Relaxed structures: Mg3La2Zn3

In Mg3La2Zn3, one Zn atom in 12 (site 1 of 3) was replaced by Al, Ni or Ga. All runs used one cell of 32 atoms, in which the atoms and the lattice relaxed.

Mg3La2Zn3 (R3m), relaxed in HSE06:
{"group": "R3m", "cell": {"a": 5.092, "c": 24.932}, "sites": [["La", "3a", 0, 0, 0.0007], ["La", "3a", 0, 0, 0.4894], ["Mg", "3a", 0, 0, 0.2422], ["Mg", "3a", 0, 0, 0.6184], ["Mg", "3a", 0, 0, 0.7466], ["Zn", "3a", 0, 0, 0.122], ["Zn", "3a", 0, 0, 0.3649], ["Zn", "3a", 0, 0, 0.8737]]}

Al substituting for Zn (site 1 of 3) in Mg3La2Zn3 (R3m), 1 in 12, relaxed in r2SCAN:
{"group": "R3m", "cell": {"a": 10.147, "c": 24.837}, "sites": [["Al", "3a", 0, 0, 0.8777], ["La", "3a", 0, 0, 0.5106], ["La", "3a", 0, 0, 0], ["La", "9b", 0.0006, 0.5003, 0.999], ["La", "9b", 0.1682, 0.3363, 0.844], ["Mg", "3a", 0, 0, 0.2533], ["Mg", "3a", 0, 0, 0.3816], ["Mg", "3a", 0, 0, 0.7576], ["Mg", "9b", 0.0003, 0.5002, 0.7583], ["Mg", "9b", 0.0004, 0.5002, 0.3816], ["Mg", "9b", 0.1669, 0.3339, 0.5864], ["Zn", "3a", 0, 0, 0.1254], ["Zn", "3a", 0, 0, 0.6357], ["Zn", "9b", 0.0003, 0.5001, 0.636], ["Zn", "9b", 0.167, 0.3341, 0.4589], ["Zn", "9b", 0.1672, 0.3344, 0.2113]]}

Al substituting for Zn (site 1 of 3) in Mg3La2Zn3 (R3m), 1 in 12, relaxed in PBEsol:
{"group": "R3m", "cell": {"a": 10.036, "c": 24.567}, "sites": [["Al", "3a", 0, 0, 0.8778], ["La", "3a", 0, 0, 0.0001], ["La", "3a", 0, 0, 0.5104], ["La", "9b", 0.0008, 0.5004, 0.9992], ["La", "9b", 0.1682, 0.3364, 0.8438], ["Mg", "3a", 0, 0, 0.253], ["Mg", "3a", 0, 0, 0.3816], ["Mg", "3a", 0, 0, 0.7575], ["Mg", "9b", 0.0002, 0.5001, 0.7586], ["Mg", "9b", 0.0004, 0.5002, 0.3816], ["Mg", "9b", 0.0004, 0.5002, 0.2529], ["Zn", "3a", 0, 0, 0.1257], ["Zn", "3a", 0, 0, 0.6352], ["Zn", "9b", 0.0005, 0.5002, 0.6354], ["Zn", "9b", 0.1672, 0.3343, 0.4593], ["Zn", "9b", 0.1672, 0.3344, 0.2115]]}

Al substituting for Zn (site 1 of 3) in Mg3La2Zn3 (R3m), 1 in 12, relaxed in HSE06:
{"group": "R3m", "cell": {"a": 10.191, "c": 24.937}, "sites": [["Al", "3a", 0, 0, 0.8778], ["La", "3a", 0, 0, 0.5105], ["La", "3a", 0, 0, 0.9997], ["La", "9b", 0.0004, 0.5002, 0.9994], ["La", "9b", 0.1673, 0.3346, 0.8439], ["Mg", "3a", 0, 0, 0.2534], ["Mg", "3a", 0, 0, 0.3815], ["Mg", "3a", 0, 0, 0.7575], ["Mg", "9b", 0.0005, 0.5003, 0.7579], ["Mg", "9b", 0.1667, 0.3334, 0.7148], ["Mg", "9b", 0.167, 0.3341, 0.5867], ["Zn", "3a", 0, 0, 0.1262], ["Zn", "3a", 0, 0, 0.6349], ["Zn", "9b", 0.1667, 0.3333, 0.4596], ["Zn", "9b", 0.1669, 0.3338, 0.9687], ["Zn", "9b", 0.167, 0.3339, 0.2114]]}

Ni substituting for Zn (site 1 of 3) in Mg3La2Zn3 (R3m), 1 in 12, relaxed in r2SCAN:
{"group": "R3m", "cell": {"a": 10.108, "c": 24.698}, "sites": [["La", "3a", 0, 0, 0.5104], ["La", "3a", 0, 0, 0.9943], ["La", "9b", 0.0105, 0.5052, 0.5113], ["La", "9b", 0.1677, 0.3354, 0.3332], ["Mg", "3a", 0, 0, 0.252], ["Mg", "3a", 0, 0, 0.3808], ["Mg", "3a", 0, 0, 0.7605], ["Mg", "9b", 0.0001, 0.5, 0.7585], ["Mg", "9b", 0.1678, 0.3357, 0.586], ["Mg", "9b", 0.1686, 0.3371, 0.7151], ["Ni", "3a", 0, 0, 0.8775], ["Zn", "3a", 0, 0, 0.1247], ["Zn", "3a", 0, 0, 0.6355], ["Zn", "9b", 0.0002, 0.5001, 0.1259], ["Zn", "9b", 0.0019, 0.5009, 0.8778], ["Zn", "9b", 0.1682, 0.3365, 0.9697]]}

Ni substituting for Zn (site 1 of 3) in Mg3La2Zn3 (R3m), 1 in 12, relaxed in PBEsol:
{"group": "R3m", "cell": {"a": 9.999, "c": 24.429}, "sites": [["La", "3a", 0, 0, 0.5103], ["La", "3a", 0, 0, 0.9943], ["La", "9b", 0.0103, 0.5051, 0.5111], ["La", "9b", 0.1677, 0.3354, 0.3333], ["Mg", "3a", 0, 0, 0.2518], ["Mg", "3a", 0, 0, 0.3808], ["Mg", "3a", 0, 0, 0.7609], ["Mg", "9b", 0.1667, 0.3335, 0.0921], ["Mg", "9b", 0.168, 0.336, 0.5857], ["Mg", "9b", 0.1685, 0.337, 0.7151], ["Ni", "3a", 0, 0, 0.8778], ["Zn", "3a", 0, 0, 0.1252], ["Zn", "3a", 0, 0, 0.6351], ["Zn", "9b", 0.0008, 0.5004, 0.1262], ["Zn", "9b", 0.0017, 0.5009, 0.878], ["Zn", "9b", 0.1684, 0.3368, 0.9693]]}

Ni substituting for Zn (site 1 of 3) in Mg3La2Zn3 (R3m), 1 in 12, relaxed in HSE06:
{"group": "R3m", "cell": {"a": 10.153, "c": 24.808}, "sites": [["La", "3a", 0, 0, 0.51], ["La", "3a", 0, 0, 0.9951], ["La", "9b", 0.0103, 0.5051, 0.5109], ["La", "9b", 0.1677, 0.3354, 0.3337], ["Mg", "3a", 0, 0, 0.2525], ["Mg", "3a", 0, 0, 0.3808], ["Mg", "3a", 0, 0, 0.7609], ["Mg", "9b", 0.0001, 0.5, 0.7581], ["Mg", "9b", 0.1682, 0.3364, 0.715], ["Mg", "9b", 0.1686, 0.3372, 0.5861], ["Ni", "3a", 0, 0, 0.8773], ["Zn", "3a", 0, 0, 0.1257], ["Zn", "3a", 0, 0, 0.6347], ["Zn", "9b", 0.0002, 0.5001, 0.1267], ["Zn", "9b", 0.0018, 0.5009, 0.8781], ["Zn", "9b", 0.1681, 0.3362, 0.9688]]}

Ga substituting for Zn (site 1 of 3) in Mg3La2Zn3 (R3m), 1 in 12, relaxed in r2SCAN:
{"group": "R3m", "cell": {"a": 10.141, "c": 24.82}, "sites": [["Ga", "3a", 0, 0, 0.8778], ["La", "3a", 0, 0, 0.5108], ["La", "3a", 0, 0, 0.9982], ["La", "9b", 0.0019, 0.501, 0.5111], ["La", "9b", 0.1669, 0.3339, 0.3323], ["Mg", "3a", 0, 0, 0.2529], ["Mg", "3a", 0, 0, 0.3814], ["Mg", "3a", 0, 0, 0.7582], ["Mg", "9b", 0.0002, 0.5001, 0.2531], ["Mg", "9b", 0.0003, 0.5002, 0.7584], ["Mg", "9b", 0.1671, 0.3341, 0.7151], ["Zn", "3a", 0, 0, 0.1255], ["Zn", "3a", 0, 0, 0.6357], ["Zn", "9b", 0.0002, 0.5001, 0.8777], ["Zn", "9b", 0.0028, 0.5014, 0.1249], ["Zn", "9b", 0.1678, 0.3356, 0.9701]]}

Ga substituting for Zn (site 1 of 3) in Mg3La2Zn3 (R3m), 1 in 12, relaxed in PBEsol:
{"group": "R3m", "cell": {"a": 10.031, "c": 24.544}, "sites": [["Ga", "3a", 0, 0, 0.8778], ["La", "3a", 0, 0, 0.5106], ["La", "3a", 0, 0, 0.9983], ["La", "9b", 0.0017, 0.5008, 0.5109], ["La", "9b", 0.1668, 0.3337, 0.3325], ["Mg", "3a", 0, 0, 0.2526], ["Mg", "3a", 0, 0, 0.3814], ["Mg", "3a", 0, 0, 0.7582], ["Mg", "9b", 0.0003, 0.5001, 0.7587], ["Mg", "9b", 0.0006, 0.5003, 0.2529], ["Mg", "9b", 0.1671, 0.3341, 0.7151], ["Zn", "3a", 0, 0, 0.1258], ["Zn", "3a", 0, 0, 0.6352], ["Zn", "9b", 0.0002, 0.5001, 0.8778], ["Zn", "9b", 0.0022, 0.5011, 0.1254], ["Zn", "9b", 0.1677, 0.3353, 0.9695]]}

Ga substituting for Zn (site 1 of 3) in Mg3La2Zn3 (R3m), 1 in 12, relaxed in HSE06:
{"group": "R3m", "cell": {"a": 10.186, "c": 24.922}, "sites": [["Ga", "3a", 0, 0, 0.8778], ["La", "3a", 0, 0, 0.5107], ["La", "3a", 0, 0, 0.9981], ["La", "9b", 0.003, 0.5015, 0.5109], ["La", "9b", 0.167, 0.3341, 0.3327], ["Mg", "3a", 0, 0, 0.2531], ["Mg", "3a", 0, 0, 0.3813], ["Mg", "3a", 0, 0, 0.7579], ["Mg", "9b", 0.0001, 0.5001, 0.2534], ["Mg", "9b", 0.0004, 0.5002, 0.758], ["Mg", "9b", 0.1672, 0.3344, 0.715], ["Zn", "3a", 0, 0, 0.1263], ["Zn", "3a", 0, 0, 0.6349], ["Zn", "9b", 0.0005, 0.5003, 0.8778], ["Zn", "9b", 0.0028, 0.5014, 0.1257], ["Zn", "9b", 0.168, 0.336, 0.9694]]}
